Relaxed structures: KMgTlSiTe4

In KMgTlSiTe4, one Te atom in 16 was replaced by P, Se or Br. All runs used one cell of 32 atoms, in which the atoms and the lattice relaxed.

KMgTlSiTe4 (I222), relaxed in HSE06:
{"group": "I222", "cell": {"a": 7.095, "b": 8.558, "c": 8.635}, "sites": [["K", "2a", 0, 0, 0], ["Mg", "2d", 0, 0.5, 0], ["Si", "2c", 0, 0, 0.5], ["Te", "8k", 0.2192, 0.165, 0.6639], ["Tl", "2b", 0, 0.5, 0.5]]}

KMgTlSiTe4 (I222), relaxed in PBEsol:
{"group": "I222", "cell": {"a": 7.002, "b": 8.328, "c": 8.411}, "sites": [["K", "2a", 0, 0, 0], ["Mg", "2d", 0, 0.5, 0], ["Si", "2c", 0, 0, 0.5], ["Te", "8k", 0.2208, 0.1714, 0.6703], ["Tl", "2b", 0, 0.5, 0.5]]}

P substituting for Te in KMgTlSiTe4 (I222), 1 in 16, spin-polarized, relaxed in HSE06:
32
Lattice="-6.9873 -8.481 -0.0362 -7.1209 8.5937 0.0193 7.044 -0.0844 -8.6608" pbc="T T T"
Mg -0.036 4.265 -8.635
Tl -3.523 -0.026 -8.4
Tl 3.559 -0.07 -8.316
Te -1.943 -2.876 -7.303
Te 1.937 2.82 -7.263
Te -5.116 2.88 -7.257
Te -2.012 5.668 -7.227
Te -5.499 -1.421 -5.855
Te -1.502 -7.129 -5.849
Te 1.539 -1.446 -5.75
Te -1.602 1.397 -5.758
Si -6.993 0.076 -4.452
K -3.481 -4.228 -4.412
Si -0.026 -0.015 -4.363
Tl -7.029 -4.236 -4.268
Mg -10.57 0.068 -4.315
Mg -3.645 0.057 -4.252
K -3.577 4.29 -4.347
Tl -7.088 4.173 -3.948
P -5.638 1.4 -3.275
Te -5.453 -7.082 -2.989
Te -8.51 -1.301 -2.953
Te -1.592 -1.398 -2.941
Te -5.035 -2.808 -1.456
Te -9.061 2.925 -1.414
Te -2.019 2.86 -1.448
Te -5.101 5.721 -1.446
K 0.017 0.006 -0.093
K -7.011 0.116 -0.085
Mg -7.024 -4.222 -0.038
Si -3.487 -4.222 -0.035
Si -3.548 4.296 -0.036

P substituting for Te in KMgTlSiTe4 (I222), 1 in 16, spin-polarized, relaxed in PBEsol:
32
Lattice="-6.9543 -8.2135 -0.0371 -7.0051 8.2555 0.0236 6.9713 -0.0516 -8.4038" pbc="T T T"
Mg -0.015 4.101 -8.374
Tl -3.483 -0.058 -8.308
Tl 3.515 -0.024 -8.277
Te -1.926 -2.726 -7.014
Te -5.039 2.696 -6.988
Te 1.936 2.663 -6.969
Te -1.958 5.532 -6.949
Te -1.534 -6.82 -5.697
Te -5.413 -1.415 -5.679
Te 1.504 -1.488 -5.64
Te -1.6 1.384 -5.641
K -3.459 -4.102 -4.255
Si -0.025 -0.027 -4.229
Si -6.898 0.081 -4.235
K -3.508 4.092 -4.196
Tl -0.013 4.117 -4.216
Mg -3.515 8.194 -4.192
Mg -3.64 0.126 -4.068
Tl -6.948 3.902 -3.868
P -5.611 1.372 -2.962
Te -5.415 -6.823 -2.844
Te -8.464 -1.377 -2.807
Te -1.588 -1.421 -2.796
Te -5.018 -2.659 -1.48
Te -1.953 2.691 -1.451
Te -8.934 2.721 -1.419
Te -5.038 5.544 -1.446
K -6.935 0.085 -0.086
Mg -6.965 -4.091 -0.035
Si -3.469 -4.072 -0.032
K 0.021 0.001 -0.035
Si -3.484 4.127 -0.012

P substituting for Te in KMgTlSiTe4 (I222), 1 in 16, spin-polarized, relaxed in r2SCAN:
32
Lattice="-6.9963 -8.4791 -0.0349 -7.0993 8.5664 0.0134 7.0349 -0.0681 -8.6354" pbc="T T T"
Mg -0.031 4.258 -8.623
Tl 3.555 -0.056 -8.359
Tl -3.521 -0.036 -8.438
Te -1.945 -2.86 -7.267
Te 1.932 2.814 -7.234
Te -5.111 2.861 -7.232
Te -1.997 5.67 -7.203
Te -1.525 -7.11 -5.834
Te -5.483 -1.422 -5.833
Te 1.54 -1.447 -5.742
Te -1.616 1.398 -5.742
K -3.486 -4.225 -4.388
Si -6.983 0.077 -4.42
Tl -7.03 -4.241 -4.302
Mg -10.565 0.05 -4.314
Si -0.027 -0.014 -4.343
K -3.564 4.275 -4.331
Mg -3.65 0.059 -4.22
Tl -7.069 4.125 -3.98
P -5.643 1.396 -3.224
Te -5.457 -7.07 -2.965
Te -1.596 -1.405 -2.914
Te -8.518 -1.318 -2.931
Te -5.048 -2.802 -1.458
Te -2.003 2.844 -1.451
Te -5.096 5.71 -1.454
Te -9.037 2.893 -1.424
K 0.022 0.004 -0.072
K -7.002 0.106 -0.076
Mg -7.027 -4.226 -0.035
Si -3.491 -4.219 -0.032
Si -3.536 4.286 -0.033

Se substituting for Te in KMgTlSiTe4 (I222), 1 in 16, relaxed in HSE06:
32
Lattice="-7.012 -8.5049 -0.0083 -7.1089 8.5859 -0.012 7.0481 -0.0386 -8.6219" pbc="T T T"
Tl -3.501 0.009 -8.451
Tl 3.563 -0.043 -8.356
Te -1.953 -2.859 -7.24
Te -5.121 2.897 -7.244
Te 1.934 2.855 -7.229
Te -2.013 5.687 -7.205
Te -5.5 -1.387 -5.768
Te -1.49 -7.121 -5.735
Te 1.534 -1.41 -5.741
Te -1.607 1.412 -5.742
K -3.524 -4.241 -4.354
Tl -7.059 -4.227 -4.279
Si -0.028 0.011 -4.341
Mg -10.591 0.058 -4.298
Si -7.012 0.059 -4.348
K -3.588 4.248 -4.327
Mg -3.622 0.067 -4.233
Tl -7.099 4.302 -4.202
Se -5.592 1.34 -3.085
Te -5.485 -7.086 -2.935
Te -1.58 -1.393 -2.919
Te -8.574 -1.347 -2.93
Te -9.065 2.924 -1.451
Te -5.041 -2.816 -1.433
Te -2.019 2.848 -1.439
Te -5.094 5.714 -1.443
K -6.987 0.121 -0.15
Mg -7.036 -4.239 -0.041
Si -3.503 -4.245 -0.02
K 0.029 -0.001 -0.049
Mg -7.085 4.33 -0.014
Si -3.549 4.286 -0.029

Se substituting for Te in KMgTlSiTe4 (I222), 1 in 16, relaxed in PBEsol:
32
Lattice="-6.945 -8.2862 -0.0092 -7.004 8.3348 -0.0061 6.965 -0.0259 -8.3846" pbc="T T T"
Tl -3.463 0.006 -8.317
Tl 3.517 -0.03 -8.238
Te -1.919 -2.732 -6.982
Te 1.913 2.723 -6.967
Te -5.058 2.751 -6.98
Te -1.966 5.582 -6.941
Te -1.499 -6.88 -5.625
Te -5.407 -1.4 -5.637
Te 1.525 -1.427 -5.632
Te -1.595 1.413 -5.627
K -3.484 -4.133 -4.221
Mg -10.461 0.027 -4.186
Si -6.926 0.045 -4.204
Si -0.022 0.005 -4.205
K -3.535 4.128 -4.188
Tl -0.032 4.152 -4.204
Mg -3.571 0.076 -4.082
Tl -6.996 4.155 -4.139
Se -5.527 1.349 -2.918
Te -5.416 -6.856 -2.788
Te -8.483 -1.385 -2.781
Te -1.566 -1.416 -2.769
Te -8.938 2.769 -1.454
Te -5.002 -2.697 -1.444
Te -1.981 2.706 -1.446
Te -5.035 5.601 -1.446
K -6.913 0.092 -0.099
Mg -6.962 -4.141 -0.045
Si -3.468 -4.133 -0.011
K -13.921 0.041 -0.03
Mg -6.991 4.195 -0.01
Si -3.496 4.163 -0.015

Se substituting for Te in KMgTlSiTe4 (I222), 1 in 16, relaxed in r2SCAN:
32
Lattice="-7.0164 -8.5054 -0.0013 -7.0855 8.5634 -0.0119 7.043 -0.0237 -8.6126" pbc="T T T"
Tl -3.495 0.005 -8.479
Tl 3.558 -0.037 -8.406
Te -1.947 -2.848 -7.217
Te 1.936 2.845 -7.212
Te -5.11 2.88 -7.222
Te -1.992 5.69 -7.187
Te -1.504 -7.103 -5.725
Te -5.479 -1.392 -5.75
Te 1.542 -1.412 -5.738
Te -1.609 1.418 -5.735
Tl -7.053 -4.232 -4.292
K -3.522 -4.239 -4.339
Mg -10.573 0.045 -4.294
Si -0.024 0.012 -4.327
Si -6.998 0.056 -4.321
K -3.575 4.245 -4.317
Mg -3.613 0.074 -4.216
Tl -7.076 4.277 -4.214
Se -5.578 1.342 -3.05
Te -5.478 -7.077 -2.91
Te -8.569 -1.362 -2.905
Te -1.582 -1.399 -2.899
Te -9.038 2.894 -1.453
Te -5.052 -2.815 -1.433
Te -2.008 2.83 -1.446
Te -5.091 5.705 -1.447
K -6.984 0.104 -0.126
Mg -7.036 -4.248 -0.038
Si -3.504 -4.246 -0.014
K 0.029 -0.001 -0.035
Mg -7.068 4.309 -0.014
Si -3.54 4.273 -0.026

Br substituting for Te in KMgTlSiTe4 (I222), 1 in 16, spin-polarized, relaxed in HSE06:
32
Lattice="-7.2225 -8.6422 -0.1417 -7.0806 8.5224 -0.0651 7.0271 0.021 -8.5122" pbc="T T T"
Si -3.702 -4.35 -8.659
K -7.237 -0.148 -8.706
Mg -0.109 -4.282 -8.623
Tl -3.66 -0.072 -8.604
Si -3.635 4.24 -8.613
Tl 3.537 0.081 -8.422
Te -2.172 -2.905 -7.219
Te -5.214 2.817 -7.232
Te 1.904 2.874 -7.167
Te -2.083 5.624 -7.166
Te -1.886 -7.264 -5.876
Te 1.443 -1.426 -5.766
Te -1.676 1.35 -5.763
Te -5.657 -1.425 -5.736
Tl -0.18 -4.145 -4.563
Si -7.457 -0.144 -4.478
K -3.748 -4.419 -4.356
Tl -0.099 4.233 -4.43
Mg -3.662 -0.057 -4.277
Mg 3.42 -0.075 -4.259
Si -0.103 -0.02 -4.334
K -3.659 4.106 -4.239
Te -5.782 -7.247 -3.051
Te -8.929 -1.619 -3.042
Te -1.619 -1.466 -2.92
Br -5.063 1.43 -2.778
Te -5.117 -2.899 -1.473
Te -9.117 2.821 -1.543
Te -1.857 2.902 -1.356
Te -5.074 5.684 -1.414
K -7.053 0.021 -0.341
Mg -7.117 4.24 -0.12

Br substituting for Te in KMgTlSiTe4 (I222), 1 in 16, spin-polarized, relaxed in PBEsol:
32
Lattice="-7.0847 -8.3529 -0.1017 -7.0089 8.29 -0.0414 6.9593 0.001 -8.3037" pbc="T T T"
Si -3.611 -4.202 -8.422
Mg -0.071 -4.151 -8.362
K -7.107 -0.095 -8.431
Si -3.574 4.131 -8.373
Tl 3.507 0.045 -8.225
Te -2.085 -2.746 -6.969
Te -5.13 2.685 -6.971
Te 1.87 2.728 -6.937
Te -2.034 5.533 -6.912
Te -1.786 -6.941 -5.742
Te -5.547 -1.428 -5.636
Te 1.475 -1.444 -5.641
Te -1.631 1.373 -5.64
K -3.652 -4.229 -4.252
Tl -0.119 -4.106 -4.303
Si -7.264 -0.063 -4.304
Mg -3.589 -0.053 -4.171
Si -0.064 -0.019 -4.202
Tl -0.073 4.131 -4.22
Mg -3.583 8.227 -4.183
K -3.584 4.03 -4.146
Te -5.61 -6.942 -2.864
Te -8.741 -1.558 -2.839
Te -1.59 -1.468 -2.774
Br -5.077 1.432 -2.698
Te -5.06 -2.744 -1.477
Te -9.008 2.714 -1.538
Te -1.851 2.754 -1.385
Te -5.053 5.572 -1.444
K -6.965 0.04 -0.241
Tl -10.548 -0.05 -0.109
Mg -7.047 4.142 -0.084

Br substituting for Te in KMgTlSiTe4 (I222), 1 in 16, spin-polarized, relaxed in r2SCAN:
32
Lattice="-7.2063 -8.6173 -0.1221 -7.0742 8.5057 -0.0583 7.0316 0.0233 -8.5086" pbc="T T T"
K -7.211 -0.133 -8.672
Si -3.685 -4.336 -8.646
Mg -0.096 -4.27 -8.589
Tl -3.645 -0.068 -8.608
Si -3.622 4.232 -8.606
Tl 3.545 0.085 -8.443
Te -2.15 -2.886 -7.197
Te -5.197 2.802 -7.206
Te 1.904 2.857 -7.158
Te -2.063 5.625 -7.158
Te -1.865 -7.22 -5.863
Te 1.456 -1.437 -5.753
Te -1.664 1.364 -5.751
Te -5.63 -1.421 -5.724
Tl -0.145 -4.163 -4.451
Si -7.434 -0.135 -4.461
K -3.725 -4.383 -4.357
Tl -0.077 4.226 -4.374
Mg 3.431 -0.064 -4.266
Mg -3.654 -0.029 -4.261
Si -0.089 -0.018 -4.317
K -3.629 4.123 -4.248
Te -5.738 -7.217 -3.01
Te -8.904 -1.608 -3.01
Te -1.623 -1.46 -2.898
Br -5.069 1.465 -2.766
Te -9.105 2.8 -1.55
Te -5.129 -2.888 -1.479
Te -1.851 2.883 -1.37
Te -5.095 5.668 -1.431
K -7.042 0.019 -0.313
Mg -7.116 4.221 -0.109
